Relaxed structures: BeZnSnGeP4

The Be and Ge atoms of BeZnSnGeP4 were arranged in different patterns on the sites that they share. All patterns used one cell of 16 atoms with 4 of these sites, and the atoms and the lattice relaxed.

BeZnSnGeP4 (C2), relaxed in HSE06 (VASP):
{"group": "C2", "cell": {"a": 7.637, "b": 10.94, "c": 5.401, "beta": 135.0}, "sites": [["Be", "2b", 0, 0.25, 0.5], ["Ge", "2b", 0, 0.75, 0.5], ["P", "4c", 0.2287, 0.1362, 0.479], ["P", "4c", 0.2496, 0.3638, 0.9782], ["Sn", "2a", 0, 0.5, 0], ["Zn", "2a", 0, 0, 0]]}

BeZnSnGeP4 (started in C2), relaxed in PBEsol (VASP) (doubtful: it relaxed to a cell whose proportions differ from the given one's by over 8%):
{"group": "I-4", "cell": {"a": 5.38, "c": 10.888}, "sites": [["Be", "2c", 0, 0.5, 0.25], ["Ge", "2d", 0, 0.5, 0.75], ["P", "8g", 0.2243, 0.2492, 0.1359], ["Sn", "2b", 0, 0, 0.5], ["Zn", "2a", 0, 0, 0]]}

BeZnSnGeP4 (C2), relaxed in r2SCAN (VASP):
{"group": "C2", "cell": {"a": 7.643, "b": 10.928, "c": 5.404, "beta": 135.0}, "sites": [["Be", "2b", 0, 0.75, 0.5], ["Ge", "2b", 0, 0.2499, 0.5], ["P", "4c", 0.2272, 0.8644, 0.4757], ["P", "4c", 0.2485, 0.1356, 0.0213], ["Sn", "2a", 0, 0.5, 0], ["Zn", "2a", 0, 0, 0]]}

BeZnSnGeP4 (Aem2), relaxed in PBEsol (VASP) (doubtful: it relaxed to a cell whose proportions differ from the given one's by over 8%):
{"group": "Aem2", "cell": {"a": 7.622, "b": 7.64, "c": 10.85}, "sites": [["Be", "4a", 0, 0, 0.0093], ["Ge", "4b", 0.5, 0, 0.4922], ["P", "4c", 0.0141, 0.25, 0.6048], ["P", "4c", 0.4878, 0.25, 0.6227], ["P", "8d", 0.2338, 0.0135, 0.8861], ["Sn", "4c", 0.2337, 0.25, 0.2494], ["Zn", "4c", 0.238, 0.25, 0.7493]]}

BeZnSnGeP4 (Aem2), relaxed in r2SCAN (VASP):
{"group": "Aem2", "cell": {"a": 7.663, "b": 7.663, "c": 10.902}, "sites": [["Be", "4a", 0, 0, 0.0096], ["Ge", "4b", 0.5, 0, 0.4921], ["P", "4c", 0.0132, 0.25, 0.6067], ["P", "4c", 0.4893, 0.25, 0.6217], ["P", "8d", 0.2363, 0.0124, 0.8857], ["Sn", "4c", 0.2344, 0.25, 0.2494], ["Zn", "4c", 0.2393, 0.25, 0.7491]]}

BeZnSnGeP4 (Ama2), relaxed in PBEsol (VASP) (doubtful: it relaxed to a cell whose proportions differ from the given one's by over 8%):
{"group": "Ama2", "cell": {"a": 7.623, "b": 7.616, "c": 10.854}, "sites": [["Be", "4a", 0, 0, 0.494], ["Ge", "4a", 0, 0, 0.0045], ["P", "4b", 0.25, 0.0137, 0.8732], ["P", "4b", 0.25, 0.4866, 0.8989], ["P", "8c", 0.013, 0.2358, 0.6142], ["Sn", "4b", 0.25, 0.2298, 0.251], ["Zn", "4b", 0.25, 0.2706, 0.7499]]}

BeZnSnGeP4 (Ama2), relaxed in r2SCAN (VASP):
{"group": "Ama2", "cell": {"a": 7.646, "b": 7.658, "c": 10.907}, "sites": [["Be", "4a", 0, 0, 0.4934], ["Ge", "4a", 0, 0, 0.005], ["P", "4b", 0.25, 0.0122, 0.8743], ["P", "4b", 0.25, 0.4876, 0.8972], ["P", "8c", 0.0118, 0.2378, 0.6145], ["Sn", "4b", 0.25, 0.2302, 0.2511], ["Zn", "4b", 0.25, 0.2697, 0.7501]]}
